Computed properties of SrFeCoSi2 (I-4m2)

The starting structure is a calculated one from the Alexandria database (agm005019869).

How was it computed?
Structure relaxed by PBEsol in a DFT program. Also run on that structure: the hybrid HSE06. Relaxed separately: the machine-learned potential PET-OMat-S and r2SCAN.

Computing times, on virtual CPUs of a shared AMD EPYC server
Method | k-points | One run
PBEsol | 10×10×10 | 96 s on 1 CPU
r2SCAN | 10×10×10 | 52 s on 1 CPU
HSE06 | 10×10×10 | 2.6 min on 8 CPUs
HISS | 10×10×10 | 3 min on 8 CPUs
PET-OMat-S | n/a | under 1 s on 1 CPU
PBEsol+DMFT (w2dynamics) | 10×10×10 | not given
One run is the wall time to compute the 5-atom cell from scratch, at fixed geometry with those k-points, plus any analysis of its bands, orbitals and charges, which differs between methods. DMFT's k-points and times are for primitive cells, which can have fewer atoms, and one run covers its bands and all the iterations of its loop.

The properties listed below are for a state with no moment on Co or Fe. HSE06 tends to make a metal's bands too wide and its moments too large, so a GGA is often nearer to measurement. The density of states is a broadened average over interpolated bands, and can be 20% or more from the value at the Fermi level itself.

Where are the atoms?
data_SrFeCoSi2
_symmetry_space_group_name_H-M 'I-4m2'
_symmetry_Int_Tables_number 119
_cell_length_a 3.954
_cell_length_b 3.954
_cell_length_c 10.272
_cell_angle_alpha 90
_cell_angle_beta 90
_cell_angle_gamma 90
loop_
_atom_site_label
_atom_site_fract_x
_atom_site_fract_y
_atom_site_fract_z
Si1 0 0 0.3534
Fe1 0.5 0 0.25
Co1 0 0.5 0.25
Sr1 0 0 0

What does the calculation predict?
Property | Method and value
Formation energy (eV/atom) | PBEsol gives −0.522, PET-OMat-S gives −0.464, r2SCAN gives −0.342
Volume per atom (Å³) | PBEsol gives 16.06, PET-OMat-S gives 16.91, r2SCAN gives 16.73
Bulk modulus (GPa) | PBEsol gives 87, PET-OMat-S gives 73, r2SCAN gives 79
Density of states at E_F (states/eV per atom) | PBEsol gives 0.61, HSE06 gives 0.40, r2SCAN gives 0.57
Shear modulus (GPa) | PBEsol gives 70, PET-OMat-S gives 62, r2SCAN gives 69
Debye temperature from elasticity (K) | PBEsol gives 470, PET-OMat-S gives 445, r2SCAN gives 468
Highest phonon at Γ (cm⁻¹) | PBEsol gives 421, PET-OMat-S gives 405, r2SCAN gives 425

It has no band gap in PBEsol. It has none in HSE06 or HISS either. Dynamical mean-field theory (PBEsol+DMFT in w2dynamics; U = 7.3 eV and J = 0.88 eV on Co d; U = 6.6 eV and J = 0.82 eV on Fe d) describes the paramagnet at 600 K. Such results depend on U and J. The paramagnet is a Fermi liquid. It has a mass enhancement of 1.3 and no large unscreened d moment.

What is known of its stability?
At 0 K, PBEsol finds no imaginary vibration at the zone centre.